Relaxed structures: Ba3HfTi2O9

One point defect at a time was put into Ba3HfTi2O9: Ti vacancy; Ba vacancy (site 2 of 2). The perfect cell has 30 atoms. Its lattice was held, and the atoms relaxed.

Ba3HfTi2O9 (P-3m1), relaxed in PBEsol:
{"group": "P-3m1", "cell": {"a": 5.698, "c": 6.986}, "sites": [["Ba", "1b", 0, 0, 0.5], ["Ba", "2d", "1/3", "2/3", 0.1722], ["Hf", "1a", 0, 0, 0], ["O", "3f", 0, 0.5, 0.5], ["O", "6i", 0.1713, 0.3426, 0.8268], ["Ti", "2d", "1/3", "2/3", 0.6629]]}

A neutral Ti vacancy in Ba3HfTi2O9 (P-3m1), 30-atom cell, spin-polarized, relaxed in PBEsol:
29
Lattice="5.6978 0 0 -2.8489 4.9344 0 0 0 13.9724" pbc="T T T"
Ba 0 0 0.005
Hf 0 3.29 0.982
O 0 1.7 2.231
O -1.377 4.085 2.231
O 1.377 4.085 2.231
Ba 2.849 1.645 2.432
Ba 0 3.29 4.488
O 1.56 0.901 4.728
O 4.138 0.901 4.728
O 2.849 3.133 4.728
Ti 2.849 1.645 5.924
Ba 0 0 6.813
O 2.849 0.028 6.992
O 1.449 2.453 6.992
O 4.249 2.453 6.992
Hf 0 3.29 8.158
O 0 1.593 9.342
Ba 2.849 1.645 9.342
O -1.469 4.138 9.342
O 1.469 4.138 9.342
Ti 0 0 10.475
O 1.422 0.821 11.576
O 4.276 0.821 11.576
Ba 0 3.29 11.568
O 2.849 3.293 11.576
Ti 2.849 1.645 12.707
O 2.849 0.057 13.79
O 1.474 2.439 13.79
O 4.224 2.439 13.79

A neutral Ti vacancy in Ba3HfTi2O9 (P-3m1), 30-atom cell, spin-polarized, relaxed in r2SCAN:
29
Lattice="5.7297 0 0 -2.8649 4.9621 0 0 0 14.0484" pbc="T T T"
Hf 0 3.308 0.912
O 0 1.762 2.244
O -1.339 4.081 2.244
O 1.339 4.081 2.244
Ba 2.865 1.654 2.383
Ba 0 3.308 4.539
O 1.635 0.944 4.744
O 4.095 0.944 4.744
O 2.865 3.074 4.744
Ti 2.865 1.654 6.07
Ba 0 0 6.89
O 2.865 0.023 7.052
O 1.452 2.47 7.052
O 4.277 2.47 7.052
Hf 0 3.308 8.236
O 0 1.598 9.387
Ba 2.865 1.654 9.425
O -1.481 4.163 9.387
O 1.481 4.163 9.387
Ti 0 0 10.533
O 1.426 0.823 11.636
O 4.304 0.823 11.636
Ba 0 3.308 11.614
O 2.865 3.316 11.636
Ti 2.865 1.654 12.757
O 2.865 0.065 13.851
O 1.488 2.449 13.851
O 4.241 2.449 13.851
Ba 0 0 14.007

A neutral Ba vacancy (site 2 of 2) in Ba3HfTi2O9 (P-3m1), 30-atom cell, spin-polarized, relaxed in PBEsol:
{"group": "P-3m1", "cell": {"a": 5.698, "c": 13.972}, "sites": [["Ba", "1b", 0, 0, 0.5], ["Ba", "2d", "1/3", "2/3", 0.3361], ["Ba", "2d", "1/3", "2/3", 0.842], ["Hf", "2c", 0, 0, 0.2421], ["O", "3e", 0, 0.5, 0], ["O", "3f", 0, 0.5, 0.5], ["O", "6i", 0.1708, 0.3416, 0.6639], ["O", "6i", 0.1755, 0.3509, 0.1657], ["Ti", "2d", "1/3", "2/3", 0.0802], ["Ti", "2d", "1/3", "2/3", 0.5853]]}
